Relaxed structures: BaIn2As2

In BaIn2As2, one As atom in 16 (site 2 of 4) was replaced by Ge or Se. All runs used one cell of 40 atoms, in which the atoms and the lattice relaxed.

BaIn2As2 (P2/m), relaxed in r2SCAN+rVV10:
{"group": "P2/m", "cell": {"a": 10.299, "b": 4.312, "c": 13.363, "beta": 95.62}, "sites": [["As", "2m", 0.0561, 0, 0.7639], ["As", "2m", 0.427, 0, 0.2611], ["As", "2n", 0.2333, 0.5, 0.035], ["As", "2n", 0.2702, 0.5, 0.5379], ["Ba", "1a", 0, 0, 0], ["Ba", "1g", 0.5, 0, 0.5], ["Ba", "2n", 0.185, 0.5, 0.2861], ["In", "2m", 0.1158, 0, 0.5691], ["In", "2m", 0.3936, 0, 0.0582], ["In", "2n", 0.2027, 0.5, 0.8332], ["In", "2n", 0.4129, 0.5, 0.7232]]}

Ge substituting for As (site 2 of 4) in BaIn2As2 (P2/m), 1 in 16, relaxed in r2SCAN:
40
Lattice="0 -8.7052 0 10.32 0 0.0386 -1.2805 4.3526 13.4125" pbc="T T T"
Ba 10.312 0 0.043
As 2.37 -6.522 0.405
As 2.37 -2.183 0.405
In 3.969 -4.353 0.798
In 3.958 0 0.865
In 8.032 -6.525 2.327
In 8.032 -2.181 2.327
As 9.467 -4.353 3.212
As 9.463 0 3.212
As 4.17 -4.353 3.494
Ge 4.094 0 3.524
In 5.689 -6.589 3.789
Ba 1.611 -6.519 3.795
Ba 1.611 -2.186 3.795
In 5.689 -2.116 3.789
In 8.605 -4.353 5.822
In 8.591 0 5.816
As 6.982 -6.518 6.249
As 6.982 -2.187 6.249
Ba 4.544 -4.353 6.704
Ba 4.552 0 6.723
As 2.112 -2.177 7.203
As 2.112 2.177 7.203
In 0.485 -4.353 7.619
In 0.479 0 7.606
Ba 7.449 -2.18 9.645
Ba 7.449 2.18 9.645
In 3.307 -2.178 9.676
In 3.307 2.178 9.676
As 4.916 -4.353 9.942
As 4.916 0 9.956
As -0.417 -4.353 10.226
As -0.424 0 10.209
In 0.982 -2.17 11.141
In 0.982 2.17 11.141
In 5.012 -4.353 12.662
In 5.053 0 12.665
As 6.639 -2.184 13.029
As 6.639 2.184 13.029
Ba 9.022 0 13.443

Ge substituting for As (site 2 of 4) in BaIn2As2 (P2/m), 1 in 16, relaxed in PBEsol:
40
Lattice="0 -8.6497 0 10.158 0 0.0826 -1.2027 4.3248 13.2615" pbc="T T T"
Ba 10.152 0 0.088
As 2.315 -6.482 0.441
As 2.315 -2.167 0.441
In 3.903 -4.325 0.82
In 3.896 0 0.888
In 7.917 -6.484 2.319
In 7.917 -2.165 2.319
As 9.339 -4.325 3.202
As 9.341 0 3.204
As 4.085 -4.325 3.498
Ge 3.985 0 3.539
In 5.591 -6.552 3.784
Ba 1.575 -6.472 3.778
Ba 1.575 -2.178 3.778
In 5.591 -2.098 3.784
In 8.49 -4.325 5.795
In 8.476 0 5.788
As 6.881 -6.478 6.228
As 6.881 -2.172 6.228
Ba 4.504 -4.325 6.652
Ba 4.513 0 6.675
As 2.13 -2.163 7.11
As 2.13 2.163 7.11
In 0.517 -4.325 7.537
In 0.511 0 7.522
In 3.317 -2.165 9.57
Ba 7.394 -2.165 9.558
In 3.317 2.165 9.57
Ba 7.394 2.165 9.558
As 4.92 -4.325 9.835
As 4.916 0 9.853
As -0.378 -4.325 10.127
As -0.385 0 10.109
In 1.011 -2.156 11.038
In 1.011 2.156 11.038
In 4.997 -4.325 12.537
In 5.041 0 12.543
As 6.621 -2.172 12.882
As 6.621 2.172 12.882
Ba 8.94 0 13.337

Ge substituting for As (site 2 of 4) in BaIn2As2 (P2/m), 1 in 16, relaxed in HSE06:
40
Lattice="0 -8.6864 0 10.3389 0 0.0352 -1.2871 4.3432 13.3868" pbc="T T T"
As 2.339 -6.505 0.409
As 2.339 -2.182 0.409
In 3.956 -4.343 0.782
In 3.929 0 0.831
In 8.069 -6.514 2.323
In 8.069 -2.173 2.323
As 9.494 -4.343 3.203
As 9.488 0 3.206
As 4.187 -4.343 3.482
Ge 4.166 0 3.483
In 5.722 -6.551 3.801
Ba 1.638 -6.508 3.766
Ba 1.638 -2.179 3.766
In 5.722 -2.136 3.801
In 8.631 -4.343 5.818
In 8.61 0 5.81
As 7.001 -6.5 6.245
As 7.001 -2.186 6.245
Ba 4.544 -4.343 6.701
Ba 4.563 0 6.716
As 2.119 -2.168 7.187
As 2.119 2.168 7.187
In 0.497 -4.343 7.614
In 0.484 0 7.602
Ba 7.444 -2.176 9.635
Ba 7.444 2.176 9.635
In 3.305 -2.168 9.667
In 3.305 2.168 9.667
As 4.924 -4.343 9.915
As 4.933 0 9.923
As -0.437 -4.343 10.203
As -0.449 0 10.189
In 0.971 -2.164 11.109
In 0.971 2.164 11.109
In 5.008 -4.343 12.63
In 5.036 0 12.633
As 6.625 -2.18 13.019
As 6.625 2.18 13.019
Ba 9.035 -4.343 13.407
Ba 9.023 0 13.393

Se substituting for As (site 2 of 4) in BaIn2As2 (P2/m), 1 in 16, relaxed in r2SCAN:
40
Lattice="0 -8.7614 0 10.3509 0 -0.0052 -1.3405 4.3807 13.3639" pbc="T T T"
As 2.381 -6.574 0.468
As 2.381 -2.187 0.468
In 3.977 0 0.625
In 3.995 -4.381 0.767
In 8.073 -6.581 2.232
In 8.073 -2.18 2.232
As 9.456 -4.381 3.164
As 9.452 0 3.168
As 4.061 -4.381 3.49
Se 4.144 0 3.455
In 5.761 -6.443 3.714
In 5.761 -2.318 3.714
Ba 1.517 -6.571 3.824
Ba 1.517 -2.19 3.824
In 8.554 -4.381 5.785
In 8.547 0 5.779
As 6.919 -6.57 6.192
As 6.919 -2.192 6.192
Ba 4.471 -4.381 6.697
Ba 4.488 0 6.684
As 2.058 -2.178 7.183
As 2.058 2.178 7.183
In 0.447 -4.381 7.599
In 0.434 0 7.602
Ba 7.459 -2.191 9.553
Ba 7.459 2.191 9.553
In 3.295 -2.185 9.66
In 3.295 2.185 9.66
As 4.914 -4.381 9.875
As 4.919 0 9.873
As -0.449 -4.381 10.204
As -0.451 0 10.213
In 0.957 -2.19 11.112
In 0.957 2.19 11.112
In 5.075 -4.381 12.565
In 5.021 0 12.579
As 6.643 -2.183 12.913
As 6.643 2.183 12.913
Ba -1.335 -4.381 13.354
Ba -1.33 0 13.36

Se substituting for As (site 2 of 4) in BaIn2As2 (P2/m), 1 in 16, relaxed in PBEsol:
40
Lattice="0 -8.7036 0 10.1852 0 0.0341 -1.2683 4.3518 13.2039" pbc="T T T"
Ba 0.012 -4.352 0
As 2.319 -6.531 0.51
As 2.319 -2.173 0.51
In 3.91 0 0.641
In 3.924 -4.352 0.779
In 7.96 -6.537 2.218
In 7.96 -2.167 2.218
As 9.325 -4.352 3.154
As 9.319 0 3.157
Se 4.066 0 3.442
As 3.959 -4.352 3.483
In 5.661 -6.4 3.697
In 5.661 -2.304 3.697
Ba 1.483 -6.531 3.803
Ba 1.483 -2.173 3.803
In 8.42 0 5.749
In 8.423 -4.352 5.751
As 6.808 -6.528 6.163
As 6.808 -2.175 6.163
Ba 4.421 -4.352 6.635
Ba 4.435 0 6.622
As 2.067 -2.165 7.094
As 2.067 2.165 7.094
In 0.469 -4.352 7.513
In 0.458 0 7.519
Ba 7.404 -2.175 9.45
Ba 7.404 2.175 9.45
In 3.304 -2.172 9.551
In 3.304 2.172 9.551
As 4.916 -4.352 9.754
As 4.919 0 9.754
As -0.413 -4.352 10.101
As -0.411 0 10.112
In 0.985 -2.178 11.008
In 0.985 2.178 11.008
In 5.055 -4.352 12.428
In 4.999 0 12.443
As 6.614 -2.167 12.752
As 6.614 2.167 12.752
Ba -1.263 -4.352 13.197

Se substituting for As (site 2 of 4) in BaIn2As2 (P2/m), 1 in 16, relaxed in r2SCAN+rVV10:
40
Lattice="0 -8.716 0 10.2725 0 0.0078 -1.3137 4.358 13.2786" pbc="T T T"
Ba 0.014 -4.358 0.002
As 2.36 -6.542 0.496
As 2.36 -2.174 0.496
In 3.953 0 0.631
In 3.967 -4.358 0.772
In 7.994 -6.547 2.208
In 7.994 -2.169 2.208
As 9.368 -4.358 3.147
As 9.363 0 3.149
Se 4.091 0 3.446
As 3.996 -4.358 3.482
In 5.693 -6.411 3.686
In 5.693 -2.305 3.686
Ba 1.473 -6.539 3.833
Ba 1.473 -2.177 3.833
In 8.49 -4.358 5.756
In 8.483 0 5.75
As 6.864 -6.536 6.151
As 6.864 -2.18 6.151
Ba 4.46 0 6.647
Ba 4.444 -4.358 6.658
As 2.056 -2.167 7.151
As 2.056 2.167 7.151
In 0.452 -4.358 7.556
In 0.439 0 7.56
Ba 7.454 -2.179 9.47
Ba 7.454 2.179 9.47
In 3.308 -2.175 9.612
In 3.308 2.175 9.612
As 4.923 -4.358 9.807
As 4.926 0 9.807
As -0.415 -4.358 10.153
As -0.415 0 10.163
In 0.986 -2.18 11.066
In 0.986 2.18 11.066
In 5.058 -4.358 12.485
In 5.001 0 12.5
As 6.619 -2.171 12.815
As 6.619 2.171 12.815
Ba -1.307 -4.358 13.272

Se substituting for As (site 2 of 4) in BaIn2As2 (P2/m), 1 in 16, relaxed in HSE06:
40
Lattice="0 -8.7498 0 10.3485 0 -0.0202 -1.3596 4.3749 13.3521" pbc="T T T"
Ba 0.009 -4.375 0
As 2.378 -6.563 0.455
As 2.378 -2.187 0.455
In 3.967 0 0.604
In 3.987 -4.375 0.753
In 8.086 -6.573 2.225
In 8.086 -2.176 2.225
As 9.452 -4.375 3.161
As 9.452 0 3.162
Se 4.148 0 3.441
As 4.065 -4.375 3.474
In 5.77 -6.436 3.705
In 5.77 -2.314 3.705
Ba 1.536 -6.56 3.79
Ba 1.536 -2.19 3.79
In 8.54 -4.375 5.771
In 8.535 0 5.764
As 6.912 -6.563 6.179
As 6.912 -2.187 6.179
Ba 4.464 -4.375 6.684
Ba 4.476 0 6.673
As 2.044 -2.179 7.166
As 2.044 2.179 7.166
In 0.437 -4.375 7.593
In 0.426 0 7.593
In 3.269 -2.185 9.641
Ba 7.42 -2.187 9.556
In 3.269 2.185 9.641
Ba 7.42 2.187 9.556
As 4.887 -4.375 9.864
As 4.887 0 9.861
As -0.474 -4.375 10.188
As -0.473 0 10.195
In 0.929 -2.187 11.091
In 0.929 2.187 11.091
In 5.061 -4.375 12.555
In 5.004 0 12.565
As 6.623 -2.178 12.897
As 6.623 2.178 12.897
Ba -1.356 -4.375 13.345
